Relaxed structures: Mg2La8In

Films of Mg2La8In were cut with (001) or (110) faces. Each has the bulk's composition, and bare surfaces. Indices refer to the conventional cell of the ordered crystal (C2/m). The in-plane lattice was held at the bulk's, and all atoms relaxed.

Mg2La8In (C2/m), relaxed in PBEsol:
{"group": "C2/m", "cell": {"a": 16.805, "b": 5.546, "c": 8.832, "beta": 120.8}, "sites": [["In", "2a", 0, 0, 0], ["La", "4i", 0.0707, 0.5, 0.7255], ["La", "4i", 0.0885, 0, 0.4458], ["La", "4i", 0.1354, 0.5, 0.1848], ["La", "4i", 0.1826, 0, 0.9481], ["Mg", "4i", 0.2305, 0.5, 0.6152]]}

Mg2La8In (C2/m), relaxed in r2SCAN+SOC:
{"group": "C2/m", "cell": {"a": 17.31, "b": 5.617, "c": 9.075, "beta": 121.05}, "sites": [["In", "2a", 0, 0, 0], ["La", "4i", 0.0716, 0.5, 0.7214], ["La", "4i", 0.0891, 0, 0.4428], ["La", "4i", 0.1366, 0.5, 0.1845], ["La", "4i", 0.1819, 0, 0.9522], ["Mg", "4i", 0.2293, 0.5, 0.6121]]}

The (001) surface of Mg2La8In (C2/m), 15.2 Å film, relaxed in r2SCAN:
22
Lattice="5.6158 0 0 -2.8079 8.6539 0 0 0 27.3488" pbc="T T F"
Mg 2.808 1.124 6.873
La 2.808 4.578 6.856
La 0 6.394 7.549
La 0 2.63 8.441
La 2.808 7.435 9.319
La 2.808 0.614 10.075
In 2.808 3.993 10.057
La 0 5.541 11.206
La 0 1.493 11.947
Mg 2.808 6.836 12.759
La 2.808 3.461 13.387
La 0 8.514 13.962
Mg 0 5.138 14.59
La 0 1.827 15.401
La 2.808 6.433 16.142
La 2.808 2.706 17.274
In 0 7.981 17.292
La 0 4.539 18.029
La 0 0.69 18.907
La 2.808 5.58 19.8
Mg 2.808 2.197 20.475
La 0 7.396 20.493

The (001) surface of Mg2La8In (C2/m), 15.2 Å film, relaxed in PBEsol:
22
Lattice="5.5459 0 0 -2.7729 8.4031 0 0 0 27.3488" pbc="T T F"
Mg 2.773 1.011 6.954
La 2.773 4.44 7.075
La 0 6.115 7.799
La 0 2.497 8.525
La 2.773 7.204 9.4
La 2.773 0.5 10.146
In 2.773 3.804 10.198
La 0 5.283 11.29
La 0 1.507 11.954
Mg 2.773 6.622 12.739
La 2.773 3.343 13.48
La 0 8.284 13.869
Mg 0 5.005 14.61
La 0 1.717 15.395
La 2.773 6.344 16.059
La 2.773 2.724 17.202
In 0 7.823 17.151
La 0 4.424 17.949
La 0 0.727 18.824
La 2.773 5.512 19.55
La 0 7.187 20.274
Mg 2.773 2.213 20.394

The (001) surface of Mg2La8In (C2/m), 15.2 Å film, relaxed in r2SCAN+SOC:
22
Lattice="5.6165 0 0 -2.8082 8.6547 0 0 0 27.3488" pbc="T T F"
Mg 2.808 1.134 6.876
La 2.808 4.587 6.857
La 0 6.406 7.548
La 0 2.637 8.442
La 2.808 7.443 9.321
La 2.808 0.623 10.078
In 2.808 4.001 10.057
La 0 5.547 11.205
La 0 1.497 11.949
Mg 2.808 6.84 12.759
La 2.808 3.464 13.386
La 0 8.512 13.963
Mg 0 5.136 14.589
La 0 1.823 15.4
La 2.808 6.428 16.144
La 2.808 2.698 17.271
In 0 7.975 17.291
La 0 4.532 18.028
La 0 0.684 18.907
La 2.808 5.569 19.801
Mg 2.808 2.187 20.473
La 0 7.389 20.492

The (110) surface of Mg2La8In (C2/m), 10.4 Å film, relaxed in r2SCAN:
22
Lattice="9.0742 -0.027 0 -4.4387 7.9416 0 0 0 22.6218" pbc="T T F"
La 2.866 0.384 6.647
La 4.312 7.083 7.102
La -1.922 4.164 7.426
Mg 1.002 6.005 7.606
La 3.424 3.529 8.511
In 0.44 1.972 8.579
La 6.114 1.008 9.097
La -2.056 7.278 9.501
Mg 3.475 6.348 10.342
La 0.298 4.819 10.707
La 5.931 4.125 10.943
La 3.125 1.983 11.679
La -0.317 1.317 11.914
Mg 1.142 7.702 12.28
La -2.401 6.799 13.12
La 2.942 5.101 13.524
In -0.458 4.164 14.043
La 5.632 2.579 14.111
Mg 8.053 0.103 15.015
La 1.903 1.972 15.196
La 0.305 6.967 15.519
La -2.884 5.751 15.974

The (110) surface of Mg2La8In (C2/m), 10.4 Å film, relaxed in PBEsol:
22
Lattice="8.8325 -0.003 0 -4.3 7.7337 0 0 0 22.6218" pbc="T T F"
La 2.827 0.307 6.729
La 4.285 6.831 7.191
La -1.918 4.046 7.496
Mg 1.035 5.727 7.608
In 0.434 1.916 8.624
La 3.409 3.368 8.559
La 5.963 0.919 9.082
La -1.906 7.088 9.562
Mg 3.448 6.154 10.377
La 0.329 4.695 10.71
La 5.85 3.974 10.933
La 2.98 2.007 11.689
La -0.331 1.289 11.911
Mg 1.082 7.561 12.245
La -2.396 6.629 13.06
La 2.867 5.062 13.54
In -0.436 4.067 13.998
La 5.421 2.613 14.063
Mg 7.796 0.253 15.013
La 1.916 1.938 15.126
La 0.245 6.883 15.431
La -2.829 5.677 15.893

The (110) surface of Mg2La8In (C2/m), 10.4 Å film, relaxed in r2SCAN+SOC:
22
Lattice="9.075 -0.0276 0 -4.4396 7.9422 0 0 0 22.6218" pbc="T T F"
La 2.869 0.393 6.647
La 4.299 7.089 7.101
La -1.923 4.162 7.421
Mg 0.992 6.01 7.609
La 3.418 3.535 8.506
In 0.437 1.973 8.577
La 6.111 1.009 9.098
La -2.066 7.276 9.5
Mg 3.472 6.349 10.343
La 0.298 4.818 10.709
La 5.928 4.127 10.949
La 3.128 1.981 11.673
La -0.317 1.318 11.913
Mg 1.145 7.701 12.279
La -2.392 6.802 13.122
La 2.945 5.099 13.524
In -0.456 4.162 14.045
La 5.639 2.573 14.116
Mg 8.064 0.098 15.012
La 1.904 1.974 15.201
La 0.317 6.962 15.52
La -2.887 5.743 15.974
